Relaxed structures: SrZrO3

In SrZrO3, one Zr atom in 8 was replaced by Ag or Pb. All runs used one cell of 40 atoms, in which the atoms and the lattice relaxed.

Ag substituting for Zr in SrZrO3 (Pnma), 1 in 8, spin-polarized, relaxed in r2SCAN:
{"group": "P-1", "cell": {"a": 8.211, "b": 8.233, "c": 10.003, "alpha": 113.96, "beta": 114.11, "gamma": 90.39}, "sites": [["Ag", "1a", 0, 0, 0], ["O", "2i", 0.0144, 0.7279, 0.9648], ["O", "2i", 0.0192, 0.2313, 0.5366], ["O", "2i", 0.095, 0.0839, 0.2444], ["O", "2i", 0.1734, 0.6526, 0.2503], ["O", "2i", 0.1939, 0.4814, 0.4602], ["O", "2i", 0.2297, 0.4466, 0.9577], ["O", "2i", 0.2715, 0.0522, 0.037], ["O", "2i", 0.3041, 0.0193, 0.5343], ["O", "2i", 0.3299, 0.8482, 0.7497], ["O", "2i", 0.4042, 0.4249, 0.7487], ["O", "2i", 0.4794, 0.2655, 0.4587], ["O", "2i", 0.4865, 0.7692, 0.04], ["Sr", "2i", 0.1357, 0.614, 0.7524], ["Sr", "2i", 0.1398, 0.1121, 0.7531], ["Sr", "2i", 0.3491, 0.3812, 0.2468], ["Sr", "2i", 0.3564, 0.8973, 0.2461], ["Zr", "1c", 0, 0.5, 0], ["Zr", "1d", 0.5, 0, 0], ["Zr", "1e", 0.5, 0.5, 0], ["Zr", "2i", 0.2504, 0.7509, 0.4994], ["Zr", "2i", 0.253, 0.2544, 0.5036]]}

Ag substituting for Zr in SrZrO3 (Pnma), 1 in 8, spin-polarized, relaxed in PBEsol:
{"group": "P-1", "cell": {"a": 8.168, "b": 8.189, "c": 9.945, "alpha": 113.93, "beta": 114.07, "gamma": 90.51}, "sites": [["Ag", "1a", 0, 0, 0], ["O", "2i", 0.0149, 0.7275, 0.9635], ["O", "2i", 0.0201, 0.2308, 0.5387], ["O", "2i", 0.0951, 0.082, 0.2451], ["O", "2i", 0.1763, 0.6529, 0.2502], ["O", "2i", 0.1916, 0.4806, 0.4587], ["O", "2i", 0.2285, 0.4446, 0.9556], ["O", "2i", 0.2722, 0.0539, 0.0384], ["O", "2i", 0.3064, 0.0201, 0.5363], ["O", "2i", 0.3276, 0.8472, 0.7497], ["O", "2i", 0.4047, 0.4272, 0.7486], ["O", "2i", 0.4788, 0.2664, 0.4574], ["O", "2i", 0.4866, 0.7701, 0.0419], ["Sr", "2i", 0.1368, 0.6113, 0.752], ["Sr", "2i", 0.1421, 0.1112, 0.7529], ["Sr", "2i", 0.3482, 0.3823, 0.2472], ["Sr", "2i", 0.3559, 0.8984, 0.2462], ["Zr", "1c", 0, 0.5, 0], ["Zr", "1d", 0.5, 0, 0], ["Zr", "1e", 0.5, 0.5, 0], ["Zr", "2i", 0.2504, 0.7508, 0.4993], ["Zr", "2i", 0.2524, 0.2538, 0.5028]]}

Ag substituting for Zr in SrZrO3 (Pnma), 1 in 8, spin-polarized, relaxed in r2SCAN+rVV10:
{"group": "P-1", "cell": {"a": 8.188, "b": 8.209, "c": 9.976, "alpha": 113.99, "beta": 114.11, "gamma": 90.36}, "sites": [["Ag", "1a", 0, 0, 0], ["O", "2i", 0.0146, 0.7284, 0.965], ["O", "2i", 0.0194, 0.2301, 0.5371], ["O", "2i", 0.0947, 0.0844, 0.2444], ["O", "2i", 0.1742, 0.6527, 0.2502], ["O", "2i", 0.1926, 0.4813, 0.46], ["O", "2i", 0.2292, 0.4461, 0.9569], ["O", "2i", 0.2712, 0.0522, 0.0369], ["O", "2i", 0.3054, 0.0195, 0.5347], ["O", "2i", 0.3297, 0.8476, 0.7497], ["O", "2i", 0.4047, 0.4257, 0.7488], ["O", "2i", 0.4792, 0.2663, 0.4584], ["O", "2i", 0.4867, 0.7696, 0.0407], ["Sr", "2i", 0.136, 0.614, 0.7527], ["Sr", "2i", 0.1399, 0.1117, 0.7531], ["Sr", "2i", 0.3491, 0.3812, 0.2467], ["Sr", "2i", 0.3564, 0.8974, 0.2462], ["Zr", "1c", 0, 0.5, 0], ["Zr", "1d", 0.5, 0, 0], ["Zr", "1e", 0.5, 0.5, 0], ["Zr", "2i", 0.2504, 0.7508, 0.4994], ["Zr", "2i", 0.2528, 0.2544, 0.5035]]}

Ag substituting for Zr in SrZrO3 (Pnma), 1 in 8, spin-polarized, relaxed in HSE06:
{"group": "P-1", "cell": {"a": 8.199, "b": 8.218, "c": 9.969, "alpha": 113.93, "beta": 114.13, "gamma": 90.45}, "sites": [["Ag", "1a", 0, 0, 0], ["O", "2i", 0.016, 0.7271, 0.9628], ["O", "2i", 0.0187, 0.2319, 0.5348], ["O", "2i", 0.0937, 0.0813, 0.2401], ["O", "2i", 0.1722, 0.6532, 0.2502], ["O", "2i", 0.1955, 0.481, 0.4598], ["O", "2i", 0.2305, 0.446, 0.9595], ["O", "2i", 0.2723, 0.0541, 0.0379], ["O", "2i", 0.3018, 0.0187, 0.5326], ["O", "2i", 0.3294, 0.8495, 0.7497], ["O", "2i", 0.4031, 0.423, 0.748], ["O", "2i", 0.4791, 0.2637, 0.4581], ["O", "2i", 0.4849, 0.7683, 0.0384], ["Sr", "2i", 0.1357, 0.6142, 0.7522], ["Sr", "2i", 0.1397, 0.1124, 0.7532], ["Sr", "2i", 0.3484, 0.3809, 0.246], ["Sr", "2i", 0.356, 0.8969, 0.2451], ["Zr", "1c", 0, 0.5, 0], ["Zr", "1d", 0.5, 0, 0], ["Zr", "1e", 0.5, 0.5, 0], ["Zr", "2i", 0.2504, 0.7512, 0.4995], ["Zr", "2i", 0.2533, 0.2544, 0.5035]]}

Pb substituting for Zr in SrZrO3 (Pnma), 1 in 8, relaxed in r2SCAN:
{"group": "P-1", "cell": {"a": 8.243, "b": 8.245, "c": 10.066, "alpha": 113.89, "beta": 113.97, "gamma": 90.51}, "sites": [["O", "2i", 0.0185, 0.7238, 0.9565], ["O", "2i", 0.0206, 0.2365, 0.541], ["O", "2i", 0.0979, 0.075, 0.2552], ["O", "2i", 0.1708, 0.654, 0.2504], ["O", "2i", 0.1966, 0.4809, 0.4624], ["O", "2i", 0.2312, 0.4437, 0.9624], ["O", "2i", 0.2776, 0.0625, 0.045], ["O", "2i", 0.3059, 0.0208, 0.542], ["O", "2i", 0.3261, 0.8483, 0.7501], ["O", "2i", 0.4025, 0.4208, 0.7502], ["O", "2i", 0.4815, 0.2666, 0.4624], ["O", "2i", 0.482, 0.7688, 0.0384], ["Pb", "1a", 0, 0, 0], ["Sr", "2i", 0.1373, 0.6037, 0.7473], ["Sr", "2i", 0.1463, 0.115, 0.7505], ["Sr", "2i", 0.3571, 0.3908, 0.2526], ["Sr", "2i", 0.3624, 0.8935, 0.2492], ["Zr", "1c", 0, 0.5, 0], ["Zr", "1d", 0.5, 0, 0], ["Zr", "1e", 0.5, 0.5, 0], ["Zr", "2i", 0.2496, 0.7508, 0.5004], ["Zr", "2i", 0.251, 0.2501, 0.5012]]}

Pb substituting for Zr in SrZrO3 (Pnma), 1 in 8, relaxed in PBEsol:
{"group": "P-1", "cell": {"a": 8.202, "b": 8.205, "c": 10.01, "alpha": 113.85, "beta": 113.93, "gamma": 90.64}, "sites": [["O", "2i", 0.0187, 0.7218, 0.9539], ["O", "2i", 0.0216, 0.2368, 0.5431], ["O", "2i", 0.0975, 0.0715, 0.256], ["O", "2i", 0.1733, 0.6547, 0.2506], ["O", "2i", 0.1948, 0.4801, 0.461], ["O", "2i", 0.2304, 0.4418, 0.9608], ["O", "2i", 0.2799, 0.0654, 0.0481], ["O", "2i", 0.3079, 0.0218, 0.5442], ["O", "2i", 0.3232, 0.8477, 0.7501], ["O", "2i", 0.4032, 0.4228, 0.7502], ["O", "2i", 0.4809, 0.2671, 0.461], ["O", "2i", 0.4819, 0.7695, 0.04], ["Pb", "1a", 0, 0, 0], ["Sr", "2i", 0.1383, 0.6013, 0.7468], ["Sr", "2i", 0.1486, 0.1147, 0.7504], ["Sr", "2i", 0.3559, 0.3926, 0.2533], ["Sr", "2i", 0.362, 0.8947, 0.2492], ["Zr", "1c", 0, 0.5, 0], ["Zr", "1d", 0.5, 0, 0], ["Zr", "1e", 0.5, 0.5, 0], ["Zr", "2i", 0.2495, 0.7509, 0.5005], ["Zr", "2i", 0.251, 0.2498, 0.501]]}

Pb substituting for Zr in SrZrO3 (Pnma), 1 in 8, relaxed in r2SCAN+rVV10:
{"group": "P-1", "cell": {"a": 8.22, "b": 8.222, "c": 10.038, "alpha": 113.89, "beta": 113.99, "gamma": 90.49}, "sites": [["O", "2i", 0.0188, 0.7238, 0.9562], ["O", "2i", 0.0207, 0.2359, 0.5414], ["O", "2i", 0.0975, 0.0747, 0.255], ["O", "2i", 0.1713, 0.6544, 0.2504], ["O", "2i", 0.1957, 0.4807, 0.4619], ["O", "2i", 0.231, 0.4429, 0.9619], ["O", "2i", 0.2776, 0.0632, 0.0453], ["O", "2i", 0.3068, 0.021, 0.5423], ["O", "2i", 0.3257, 0.8479, 0.7501], ["O", "2i", 0.4029, 0.4213, 0.7502], ["O", "2i", 0.4813, 0.267, 0.4618], ["O", "2i", 0.4816, 0.769, 0.0388], ["Pb", "1a", 0, 0, 0], ["Sr", "2i", 0.1375, 0.6037, 0.7474], ["Sr", "2i", 0.1464, 0.1148, 0.7505], ["Sr", "2i", 0.3568, 0.3909, 0.2526], ["Sr", "2i", 0.3622, 0.8937, 0.2492], ["Zr", "1c", 0, 0.5, 0], ["Zr", "1d", 0.5, 0, 0], ["Zr", "1e", 0.5, 0.5, 0], ["Zr", "2i", 0.2497, 0.7509, 0.5004], ["Zr", "2i", 0.251, 0.2501, 0.5012]]}

Pb substituting for Zr in SrZrO3 (Pnma), 1 in 8, relaxed in HSE06:
{"group": "P-1", "cell": {"a": 8.221, "b": 8.222, "c": 10.04, "alpha": 113.89, "beta": 113.95, "gamma": 90.53}, "sites": [["O", "2i", 0.0181, 0.7247, 0.9575], ["O", "2i", 0.0201, 0.2367, 0.5403], ["O", "2i", 0.0983, 0.0758, 0.2547], ["O", "2i", 0.1703, 0.6535, 0.2504], ["O", "2i", 0.1975, 0.4811, 0.4628], ["O", "2i", 0.2315, 0.4445, 0.9629], ["O", "2i", 0.2766, 0.061, 0.044], ["O", "2i", 0.3048, 0.0204, 0.5412], ["O", "2i", 0.3269, 0.8486, 0.7501], ["O", "2i", 0.4019, 0.4202, 0.7502], ["O", "2i", 0.4817, 0.2662, 0.4629], ["O", "2i", 0.4824, 0.7685, 0.0378], ["Pb", "1a", 0, 0, 0], ["Sr", "2i", 0.137, 0.6042, 0.7476], ["Sr", "2i", 0.1456, 0.1151, 0.7503], ["Sr", "2i", 0.3575, 0.3901, 0.2523], ["Sr", "2i", 0.3627, 0.893, 0.2492], ["Zr", "1c", 0, 0.5, 0], ["Zr", "1d", 0.5, 0, 0], ["Zr", "1e", 0.5, 0.5, 0], ["Zr", "2i", 0.2497, 0.7507, 0.5004], ["Zr", "2i", 0.2509, 0.25, 0.501]]}

Pb substituting for Zr in SrZrO3 (Pnma), 1 in 8, relaxed in HISS:
{"group": "P-1", "cell": {"a": 8.195, "b": 8.196, "c": 10.009, "alpha": 113.9, "beta": 113.96, "gamma": 90.51}, "sites": [["O", "2i", 0.0179, 0.7262, 0.9587], ["O", "2i", 0.0199, 0.2359, 0.5397], ["O", "2i", 0.0984, 0.0769, 0.2536], ["O", "2i", 0.1703, 0.653, 0.2503], ["O", "2i", 0.197, 0.4811, 0.4626], ["O", "2i", 0.2313, 0.4447, 0.9627], ["O", "2i", 0.2749, 0.0595, 0.0425], ["O", "2i", 0.3048, 0.0202, 0.5405], ["O", "2i", 0.3275, 0.8486, 0.7501], ["O", "2i", 0.4019, 0.4204, 0.7501], ["O", "2i", 0.4816, 0.2663, 0.4626], ["O", "2i", 0.4826, 0.7686, 0.0379], ["Pb", "1a", 0, 0, 0], ["Sr", "2i", 0.1369, 0.6048, 0.7482], ["Sr", "2i", 0.1451, 0.1145, 0.7503], ["Sr", "2i", 0.357, 0.3892, 0.2517], ["Sr", "2i", 0.3624, 0.8934, 0.2492], ["Zr", "1c", 0, 0.5, 0], ["Zr", "1d", 0.5, 0, 0], ["Zr", "1e", 0.5, 0.5, 0], ["Zr", "2i", 0.2498, 0.7506, 0.5003], ["Zr", "2i", 0.2507, 0.2501, 0.501]]}
